GaAl2Ge (R3m)

The starting structure is a calculated one from the Alexandria database (agm005102904).

Our DFT code relaxed the cell in r2SCAN, with our DFT code's soft PAW datasets, plane waves to 500 eV, Gaussian smearing of 0.1 eV. A copy was also relaxed with PBEsol (our DFT code).

Computing times, on virtual CPUs of a shared AMD EPYC server
Method | k-points | One run
r2SCAN (our DFT code) | 11×11×11 | 47 s on 1 CPU
r2SCAN (GPAW) | 11×11×11 | not given
PBEsol (our DFT code) | 11×11×11 | 32 s on 1 CPU
TM (VASP) | 11×11×11 | not given
r2SCAN+SOC (our DFT code) | 11×11×11 | 1.8 min on 1 CPU
HISS (our DFT code) | 9×9×9 | 46 s on 4 CPUs
HSE06 (our DFT code) | 9×9×9 | 42 s on 4 CPUs
One run is the wall time to compute the 4-atom cell from scratch, at fixed geometry with those k-points, plus any analysis of its bands, orbitals and charges, which differs between methods.

The plasma energy is the unscreened one, from the bands' slopes on the Fermi surface, which was sampled on a fine grid of its own, and not on the k-mesh. It is not the plasmon's energy, which is shifted by transitions between bands. Among metals that have been measured, Drude fits to optical data mostly come within 10% of such values for simple and noble metals. They are up to about 40% lower for transition metals and their compounds, and lower still for strongly correlated ones. The mean over directions is a root mean square. The product ρλ of resistivity and mean free path follows from the Fermi surface alone, which was sampled on a fine grid of its own, and not on the k-mesh. It assumes one mean free path λ for all electrons, and gives neither ρ nor λ by itself. The smaller it is, the less resistivity a thin film's or wire's surfaces add. As a guide to real films it is rough: among metals that have been measured, fits to resistivity against thickness match it for some, and are larger for most, at times tenfold. The mean over directions is a harmonic one.

data_GaAl2Ge
_symmetry_space_group_name_H-M 'R3m'
_symmetry_Int_Tables_number 160
_cell_length_a 4.002
_cell_length_b 4.002
_cell_length_c 16.29
_cell_angle_alpha 90
_cell_angle_beta 90
_cell_angle_gamma 120
loop_
_atom_site_label
_atom_site_fract_x
_atom_site_fract_y
_atom_site_fract_z
Al1 0 0 0.5863
Al2 0 0 0.4163
Ga1 0 0 0.001
Ge1 0 0 0.1628

Formation energy (eV/atom): r2SCAN gives 0.109, PBEsol gives 0.076
Volume per atom (Å³): r2SCAN gives 18.83, PBEsol gives 18.71
Drude plasma energy (mean over directions), in eV: r2SCAN gives 6.72, PBEsol gives 6.71
Resistivity times mean free path, ρλ (mean over directions), in 10⁻¹⁶ Ω m²: r2SCAN gives 13.37, PBEsol gives 12.66

It has no band gap in r2SCAN. It has none in HISS or HSE06 either.

At 0 K, PBEsol finds an imaginary vibration in a supercell of 256 atoms, which may only come from too few k-points. In r2SCAN it is unstable against its elements.